Relaxed structures: Pd7Ge

Biaxial strain was applied to Pd7Ge in the (001) plane. Positive strain is tensile. The atoms and the rest of the lattice relaxed, so that the only stress is the imposed one.

Pd7Ge (Fm-3m), relaxed in PBEsol (GPAW):
{"group": "Fm-3m", "cell": {"a": 7.746}, "sites": [["Ge", "4b", 0, 0, 0.5], ["Pd", "4a", 0, 0, 0], ["Pd", "24d", 0, 0.25, 0.25]]}

Pd7Ge (Fm-3m), relaxed in optPBE-vdW (VASP):
{"group": "Fm-3m", "cell": {"a": 7.903}, "sites": [["Ge", "4b", 0, 0, 0.5], ["Pd", "4a", 0, 0, 0], ["Pd", "24d", 0, 0.25, 0.25]]}

Pd7Ge (Fm-3m), -1.2% biaxial strain in the (001) plane, relaxed in r2SCAN (VASP):
{"group": "I4/mmm", "cell": {"a": 5.456, "c": 7.959}, "sites": [["Ge", "2b", 0, 0, 0.5], ["Pd", "2a", 0, 0, 0], ["Pd", "4c", 0, 0.5, 0], ["Pd", "8f", 0.25, 0.25, 0.25]]}

Pd7Ge (Fm-3m), -1.2% biaxial strain in the (001) plane, relaxed in PBEsol (GPAW):
{"group": "I4/mmm", "cell": {"a": 5.412, "c": 7.887}, "sites": [["Ge", "2b", 0, 0, 0.5], ["Pd", "2a", 0, 0, 0], ["Pd", "4c", 0, 0.5, 0], ["Pd", "8f", 0.25, 0.25, 0.25]]}

Pd7Ge (Fm-3m), -1.2% biaxial strain in the (001) plane, relaxed in optPBE-vdW (VASP):
{"group": "I4/mmm", "cell": {"a": 5.521, "c": 8.051}, "sites": [["Ge", "2b", 0, 0, 0.5], ["Pd", "2a", 0, 0, 0], ["Pd", "4c", 0, 0.5, 0], ["Pd", "8f", 0.25, 0.25, 0.25]]}

Pd7Ge (Fm-3m), +1.2% biaxial strain in the (001) plane, relaxed in r2SCAN (VASP):
{"group": "I4/mmm", "cell": {"a": 5.589, "c": 7.658}, "sites": [["Ge", "2b", 0, 0, 0.5], ["Pd", "2a", 0, 0, 0], ["Pd", "4c", 0, 0.5, 0], ["Pd", "8f", 0.25, 0.25, 0.25]]}

Pd7Ge (Fm-3m), +1.2% biaxial strain in the (001) plane, relaxed in PBEsol (GPAW):
{"group": "I4/mmm", "cell": {"a": 5.543, "c": 7.603}, "sites": [["Ge", "2b", 0, 0, 0.5], ["Pd", "2a", 0, 0, 0], ["Pd", "4c", 0, 0.5, 0], ["Pd", "8f", 0.25, 0.25, 0.25]]}

Pd7Ge (Fm-3m), +1.2% biaxial strain in the (001) plane, relaxed in optPBE-vdW (VASP):
{"group": "I4/mmm", "cell": {"a": 5.655, "c": 7.753}, "sites": [["Ge", "2b", 0, 0, 0.5], ["Pd", "2a", 0, 0, 0], ["Pd", "4c", 0, 0.5, 0], ["Pd", "8f", 0.25, 0.25, 0.25]]}

Pd7Ge (Fm-3m), +2.4% biaxial strain in the (001) plane, relaxed in r2SCAN (VASP):
{"group": "I4/mmm", "cell": {"a": 5.655, "c": 7.508}, "sites": [["Ge", "2b", 0, 0, 0.5], ["Pd", "2a", 0, 0, 0], ["Pd", "4c", 0, 0.5, 0], ["Pd", "8f", 0.25, 0.25, 0.25]]}

Pd7Ge (Fm-3m), +2.4% biaxial strain in the (001) plane, relaxed in PBEsol (GPAW):
{"group": "I4/mmm", "cell": {"a": 5.609, "c": 7.458}, "sites": [["Ge", "2b", 0, 0, 0.5], ["Pd", "2a", 0, 0, 0], ["Pd", "4c", 0, 0.5, 0], ["Pd", "8f", 0.25, 0.25, 0.25]]}

Pd7Ge (Fm-3m), +2.4% biaxial strain in the (001) plane, relaxed in optPBE-vdW (VASP):
{"group": "I4/mmm", "cell": {"a": 5.723, "c": 7.602}, "sites": [["Ge", "2b", 0, 0, 0.5], ["Pd", "2a", 0, 0, 0], ["Pd", "4c", 0, 0.5, 0], ["Pd", "8f", 0.25, 0.25, 0.25]]}

Pd7Ge (Fm-3m), +2.4% biaxial strain in the (001) plane, other dimensions held, relaxed in r2SCAN (VASP):
{"group": "I4/mmm", "cell": {"a": 5.655, "c": 7.81}, "sites": [["Ge", "2b", 0, 0, 0.5], ["Pd", "2a", 0, 0, 0], ["Pd", "4c", 0, 0.5, 0], ["Pd", "8f", 0.25, 0.25, 0.25]]}

Pd7Ge (Fm-3m), +2.4% biaxial strain in the (001) plane, other dimensions held, relaxed in PBEsol (GPAW):
{"group": "I4/mmm", "cell": {"a": 5.609, "c": 7.746}, "sites": [["Ge", "2b", 0, 0, 0.5], ["Pd", "2a", 0, 0, 0], ["Pd", "4c", 0, 0.5, 0], ["Pd", "8f", 0.25, 0.25, 0.25]]}

Pd7Ge (Fm-3m), +2.4% biaxial strain in the (001) plane, other dimensions held, relaxed in optPBE-vdW (VASP):
{"group": "I4/mmm", "cell": {"a": 5.723, "c": 7.903}, "sites": [["Ge", "2b", 0, 0, 0.5], ["Pd", "2a", 0, 0, 0], ["Pd", "4c", 0, 0.5, 0], ["Pd", "8f", 0.25, 0.25, 0.25]]}
